Relaxed structures: MgZnO2

Biaxial strain was applied to MgZnO2 in the (0001) plane. Positive strain is tensile. The atoms and the rest of the lattice relaxed, so that the only stress is the imposed one.

MgZnO2 (P3m1), -0.8% biaxial strain in the (0001) plane, relaxed in PBE:
{"group": "P3m1", "cell": {"a": 3.269, "c": 15.771}, "sites": [["Mg", "1a", 0, 0, 0.1689], ["Mg", "1a", 0, 0, 0.5002], ["Mg", "1c", "2/3", "1/3", 0.3346], ["O", "1a", 0, 0, 0.042], ["O", "1a", 0, 0, 0.3736], ["O", "1a", 0, 0, 0.7049], ["O", "1c", "2/3", "1/3", 0.2081], ["O", "1c", "2/3", "1/3", 0.537], ["O", "1c", "2/3", "1/3", 0.8729], ["Zn", "1a", 0, 0, 0.8325], ["Zn", "1c", "2/3", "1/3", 0.0004], ["Zn", "1c", "2/3", "1/3", 0.6642]]}

MgZnO2 (P3m1), +0.8% biaxial strain in the (0001) plane, relaxed in PBE:
{"group": "P3m1", "cell": {"a": 3.322, "c": 15.516}, "sites": [["Mg", "1a", 0, 0, 0.1702], ["Mg", "1a", 0, 0, 0.5015], ["Mg", "1c", "2/3", "1/3", 0.336], ["O", "1a", 0, 0, 0.0406], ["O", "1a", 0, 0, 0.3725], ["O", "1a", 0, 0, 0.7033], ["O", "1c", "2/3", "1/3", 0.2071], ["O", "1c", "2/3", "1/3", 0.5357], ["O", "1c", "2/3", "1/3", 0.8715], ["Zn", "1a", 0, 0, 0.8338], ["Zn", "1c", "2/3", "1/3", 0.0017], ["Zn", "1c", "2/3", "1/3", 0.6655]]}

MgZnO2 (P3m1), +1.6% biaxial strain in the (0001) plane, relaxed in PBE:
{"group": "P3m1", "cell": {"a": 3.348, "c": 15.375}, "sites": [["Mg", "1a", 0, 0, 0.1709], ["Mg", "1a", 0, 0, 0.5022], ["Mg", "1c", "2/3", "1/3", 0.3368], ["O", "1a", 0, 0, 0.0399], ["O", "1a", 0, 0, 0.3719], ["O", "1a", 0, 0, 0.7024], ["O", "1c", "2/3", "1/3", 0.2065], ["O", "1c", "2/3", "1/3", 0.535], ["O", "1c", "2/3", "1/3", 0.8707], ["Zn", "1a", 0, 0, 0.8345], ["Zn", "1c", "2/3", "1/3", 0.0025], ["Zn", "1c", "2/3", "1/3", 0.6662]]}

MgZnO2 (P3m1), +1.6% biaxial strain in the (0001) plane, other dimensions held, relaxed in PBE:
{"group": "P3m1", "cell": {"a": 3.348, "c": 15.648}, "sites": [["Mg", "1a", 0, 0, 0.1699], ["Mg", "1a", 0, 0, 0.5016], ["Mg", "1c", "2/3", "1/3", 0.3359], ["O", "1a", 0, 0, 0.0405], ["O", "1a", 0, 0, 0.3727], ["O", "1a", 0, 0, 0.7034], ["O", "1c", "2/3", "1/3", 0.2071], ["O", "1c", "2/3", "1/3", 0.5361], ["O", "1c", "2/3", "1/3", 0.8714], ["Zn", "1a", 0, 0, 0.8337], ["Zn", "1c", "2/3", "1/3", 0.0014], ["Zn", "1c", "2/3", "1/3", 0.6656]]}
